Relaxed structures: In2AlBSb4

Films of In2AlBSb4 with (010) faces were cut to different thicknesses. Each has the bulk's composition, and bare surfaces. Indices refer to the conventional cell of the ordered crystal (Cm). The in-plane lattice was held at the bulk's, and all atoms relaxed.

In2AlBSb4 (Cm), relaxed in r2SCAN:
{"group": "Cm", "cell": {"a": 14.514, "b": 4.32, "c": 7.541, "beta": 99.53}, "sites": [["Al", "2a", 0.4992, 0, 0.5026], ["B", "2a", 0.4993, 0.5, 0.9951], ["In", "2a", 0.2447, 0.5, 0.2343], ["In", "2a", 0.251, 0, 0.7622], ["Sb", "2a", 0.0479, 0.5, 0.1555], ["Sb", "2a", 0.0539, 0, 0.7166], ["Sb", "2a", 0.3144, 0, 0.4388], ["Sb", "2a", 0.3397, 0.5, 0.945]]}

In2AlBSb4 (Cm), relaxed in PBEsol:
{"group": "Cm", "cell": {"a": 14.444, "b": 4.281, "c": 7.499, "beta": 99.5}, "sites": [["Al", "2a", 0.4998, 0, 0.5018], ["B", "2a", 0.5, 0.5, 0.9964], ["In", "2a", 0.2439, 0.5, 0.2328], ["In", "2a", 0.2504, 0, 0.7626], ["Sb", "2a", 0.0472, 0.5, 0.1532], ["Sb", "2a", 0.0537, 0, 0.7184], ["Sb", "2a", 0.3143, 0, 0.4392], ["Sb", "2a", 0.3407, 0.5, 0.9455]]}

The (010) surface of In2AlBSb4 (Cm), 4.3 Å film, relaxed in r2SCAN:
16
Lattice="7.5405 -0.0011 0 -2.4019 14.3139 0 0 0 15.1405" pbc="T T F"
Sb 3.565 2.472 5.8
Sb -1.314 9.326 6.243
Sb 0.871 6.383 6.362
Sb 3.875 13.447 6.661
Al 3.912 0.27 7.214
In 1.46 3.723 7.185
B -1.018 7.297 7.179
In 4.148 10.756 7.518
In 5.349 3.599 7.622
Al 2.711 7.427 7.926
B 0.183 0.14 7.962
In 0.259 10.88 7.956
Sb 5.076 6.29 8.48
Sb -0.33 13.54 8.779
Sb -0.113 2.169 8.898
Sb 2.364 9.629 9.341

The (010) surface of In2AlBSb4 (Cm), 4.3 Å film, relaxed in PBEsol:
16
Lattice="7.4989 0.0008 0 -2.3851 14.2455 0 0 0 15.1405" pbc="T T F"
Sb 3.543 2.462 5.789
Sb 0.854 6.356 6.344
Sb -1.299 9.272 6.252
Sb 3.854 13.377 6.659
Al 3.893 0.285 7.239
In 1.457 3.714 7.184
B -1.01 7.257 7.189
In 4.135 10.7 7.534
In 5.327 3.577 7.607
Al 2.701 7.408 7.902
B 0.183 0.134 7.952
In 0.264 10.837 7.956
Sb 5.047 6.254 8.481
Sb -0.338 13.479 8.797
Sb -0.106 2.149 8.889
Sb 2.351 9.585 9.351

The (010) surface of In2AlBSb4 (Cm), 6.4 Å film, relaxed in r2SCAN:
24
Lattice="7.5405 -0.0011 0 -2.4019 14.3139 0 0 0 17.281" pbc="T T F"
Sb 3.874 2.707 6.012
Sb -1.094 9.321 6.142
Sb 0.927 6.45 6.329
Sb 4.122 13.689 6.54
In 1.368 3.687 6.79
In 4.161 10.857 6.797
Al 3.995 0.248 6.98
B -1.041 7.277 7.09
Sb -0.134 2.194 8.64
In 4.842 3.432 8.64
Sb 5.094 6.364 8.64
Al 2.306 7.015 8.64
Sb 2.408 9.674 8.64
In -0.256 10.533 8.64
Sb -0.269 13.46 8.64
B 5.022 14.188 8.64
B -1.041 7.277 10.191
Al 3.995 0.248 10.301
In 1.368 3.687 10.491
In 4.161 10.857 10.484
Sb 4.122 13.689 10.741
Sb 0.927 6.45 10.952
Sb -1.094 9.321 11.139
Sb 3.874 2.707 11.269

The (010) surface of In2AlBSb4 (Cm), 6.4 Å film, relaxed in PBEsol:
24
Lattice="7.4989 0.0008 0 -2.3851 14.2455 0 0 0 17.281" pbc="T T F"
Sb 3.869 2.718 6.007
Sb -1.064 9.248 6.167
Sb 0.886 6.421 6.329
Sb 4.13 13.638 6.56
In 1.373 3.674 6.819
In 4.169 10.81 6.835
Al 4.004 0.288 7.042
B -1.05 7.231 7.141
Sb -0.148 2.173 8.64
In 4.778 3.396 8.64
Sb 5.035 6.317 8.64
Al 2.246 6.945 8.64
Sb 2.385 9.615 8.64
In -0.277 10.493 8.64
Sb -0.264 13.407 8.64
B 5.008 14.112 8.64
B -1.05 7.231 10.14
Al 4.004 0.288 10.239
In 4.169 10.81 10.446
In 1.373 3.674 10.462
Sb 4.13 13.638 10.721
Sb 0.886 6.421 10.952
Sb -1.064 9.248 11.114
Sb 3.869 2.718 11.274

The (010) surface of In2AlBSb4 (Cm), 8.6 Å film, relaxed in r2SCAN:
32
Lattice="7.5405 -0.0011 0 -2.4019 14.3139 0 0 0 19.4214" pbc="T T F"
Sb 3.828 2.663 5.807
Sb -1.125 9.274 6.014
Sb 0.988 6.47 6.431
Sb 4.077 13.688 6.712
In 1.478 3.704 6.924
Al 3.963 0.321 7.04
In 4.25 10.847 6.967
B -0.99 7.323 7.135
In 4.99 3.544 8.261
In -0.15 10.611 8.369
Al 2.461 7.098 8.645
Sb -0.262 13.477 8.626
Sb -0.087 2.244 8.736
Sb 5.185 6.4 8.686
B 5.065 14.247 8.739
Sb 2.468 9.75 8.807
Sb 3.669 2.593 10.615
B 6.266 7.09 10.682
Sb -1.288 9.401 10.686
Sb 3.984 13.557 10.735
Sb 0.939 6.32 10.795
Al 1.26 14.254 10.777
In 1.051 3.454 11.053
In 3.789 10.701 11.16
B 0.211 0.166 12.286
Al 2.762 7.478 12.381
In 5.451 3.69 12.455
In 0.277 10.861 12.498
Sb 5.278 6.531 12.709
Sb -0.213 13.627 12.991
Sb 0.076 2.117 13.408
Sb 2.627 9.82 13.614

The (010) surface of In2AlBSb4 (Cm), 8.6 Å film, relaxed in PBEsol:
32
Lattice="7.4989 0.0008 0 -2.3851 14.2455 0 0 0 19.4214" pbc="T T F"
Sb 3.808 2.66 5.801
Sb -1.107 9.21 6.014
Sb 0.973 6.449 6.446
Sb 4.053 13.631 6.762
In 1.491 3.696 6.974
In 4.257 10.793 7.028
Al 3.943 0.368 7.124
B -0.989 7.286 7.15
In 4.97 3.535 8.237
In -0.148 10.555 8.359
Sb -0.284 13.405 8.637
Sb 5.156 6.371 8.686
Al 2.445 7.042 8.663
Sb -0.088 2.222 8.758
Sb 2.456 9.693 8.849
B 5.033 14.175 8.77
Sb 3.648 2.57 10.573
B 6.226 7.052 10.651
Sb -1.28 9.345 10.663
Sb 3.963 13.494 10.735
Sb 0.908 6.283 10.784
Al 1.253 14.165 10.758
In 1.044 3.432 11.063
In 3.778 10.658 11.184
B 0.203 0.163 12.272
Al 2.75 7.491 12.297
In 5.45 3.671 12.393
In 0.298 10.819 12.448
Sb 5.245 6.508 12.659
Sb -0.219 13.572 12.975
Sb 0.085 2.087 13.407
Sb 2.615 9.783 13.62

The (010) surface of In2AlBSb4 (Cm), 10.7 Å film, relaxed in r2SCAN:
40
Lattice="7.5405 -0.0011 0 -2.4019 14.3139 0 0 0 21.5619" pbc="T T F"
Sb 3.925 2.707 5.896
Sb -1.069 9.257 6.056
Sb 0.952 6.452 6.41
Sb 4.121 13.723 6.743
In 1.497 3.701 6.835
In 4.313 10.895 6.841
Al 4.002 0.337 7.07
B -0.994 7.315 7.202
In 5.005 3.548 8.416
In -0.151 10.611 8.446
Sb 2.472 9.739 8.538
Sb -0.059 2.236 8.602
Al 2.434 7.106 8.615
Sb -0.236 13.491 8.654
Sb 5.172 6.413 8.785
B 5.091 14.258 8.793
Sb 3.721 2.646 10.781
In 1.08 3.558 10.781
Sb 0.978 6.371 10.781
B 6.275 7.114 10.781
Sb -1.254 9.431 10.781
In 3.803 10.744 10.781
Sb 4.04 13.588 10.781
Al 1.32 14.277 10.781
Sb 5.172 6.413 12.777
B 5.091 14.258 12.769
Al 2.434 7.106 12.947
Sb -0.236 13.491 12.908
Sb -0.059 2.236 12.96
Sb 2.472 9.739 13.024
In 5.005 3.548 13.146
In -0.151 10.611 13.116
B -0.994 7.315 14.36
Al 4.002 0.337 14.492
In 1.497 3.701 14.727
In 4.313 10.895 14.721
Sb 4.121 13.723 14.819
Sb 0.952 6.452 15.152
Sb -1.069 9.257 15.506
Sb 3.925 2.707 15.666

The (010) surface of In2AlBSb4 (Cm), 10.7 Å film, relaxed in PBEsol:
40
Lattice="7.4989 0.0008 0 -2.3851 14.2455 0 0 0 21.5619" pbc="T T F"
Sb 3.924 2.713 5.916
Sb -1.043 9.182 6.073
Sb 0.924 6.428 6.432
Sb 4.112 13.682 6.79
In 1.511 3.693 6.881
In 4.337 10.86 6.887
Al 3.989 0.376 7.153
B -1.001 7.272 7.24
In 4.974 3.531 8.436
Sb 2.462 9.693 8.535
In -0.16 10.55 8.458
Sb -0.057 2.213 8.614
Al 2.412 7.063 8.628
Sb -0.25 13.419 8.671
Sb 5.137 6.382 8.809
B 5.067 14.186 8.827
Sb 3.691 2.623 10.781
In 1.063 3.553 10.781
Sb 0.951 6.35 10.781
B 6.225 7.071 10.781
Sb -1.252 9.369 10.781
In 3.776 10.69 10.781
Sb 4.025 13.522 10.781
Al 1.321 14.186 10.781
B 5.067 14.186 12.735
Sb 5.137 6.382 12.753
Sb -0.057 2.213 12.948
Al 2.412 7.063 12.934
Sb -0.25 13.419 12.891
Sb 2.462 9.693 13.027
In 4.974 3.531 13.126
In -0.16 10.55 13.104
B -1.001 7.272 14.322
Al 3.989 0.376 14.409
In 1.511 3.693 14.681
In 4.337 10.86 14.675
Sb 4.112 13.682 14.772
Sb 0.924 6.428 15.13
Sb -1.043 9.182 15.489
Sb 3.924 2.713 15.646
